Relaxed structures: Sm3InN

A uniaxial stress strained Sm3InN along [001]. Positive strain is tensile. The atoms and the rest of the lattice relaxed, so that the only stress is the imposed one.

Sm3InN (Pm-3m), spin-polarized, relaxed in PBE (VASP):
{"group": "Pm-3m", "cell": {"a": 5.008}, "sites": [["In", "1a", 0, 0, 0], ["N", "1b", 0.5, 0.5, 0.5], ["Sm", "3c", 0, 0.5, 0.5]]}

Sm3InN (Pm-3m), -0.75% uniaxial strain along [001], spin-polarized, relaxed in PBE (VASP):
{"group": "P4/mmm", "cell": {"a": 5.016, "c": 4.97}, "sites": [["In", "1a", 0, 0, 0], ["N", "1d", 0.5, 0.5, 0.5], ["Sm", "1c", 0.5, 0.5, 0], ["Sm", "2e", 0, 0.5, 0.5]]}

Sm3InN (Pm-3m), +0.75% uniaxial strain along [001], spin-polarized, relaxed in PBE (VASP):
{"group": "P4/mmm", "cell": {"a": 4.999, "c": 5.045}, "sites": [["In", "1a", 0, 0, 0], ["N", "1d", 0.5, 0.5, 0.5], ["Sm", "1c", 0.5, 0.5, 0], ["Sm", "2e", 0, 0.5, 0.5]]}

Sm3InN (Pm-3m), +1.5% uniaxial strain along [001], spin-polarized, relaxed in PBE (VASP):
{"group": "P4/mmm", "cell": {"a": 4.99, "c": 5.083}, "sites": [["In", "1a", 0, 0, 0], ["N", "1d", 0.5, 0.5, 0.5], ["Sm", "1c", 0.5, 0.5, 0], ["Sm", "2e", 0, 0.5, 0.5]]}

Sm3InN (Pm-3m), +1.5% uniaxial strain along [001], other dimensions held, spin-polarized, relaxed in PBE (VASP):
{"group": "P4/mmm", "cell": {"a": 5.008, "c": 5.083}, "sites": [["In", "1a", 0, 0, 0], ["N", "1d", 0.5, 0.5, 0.5], ["Sm", "1c", 0.5, 0.5, 0], ["Sm", "2e", 0, 0.5, 0.5]]}
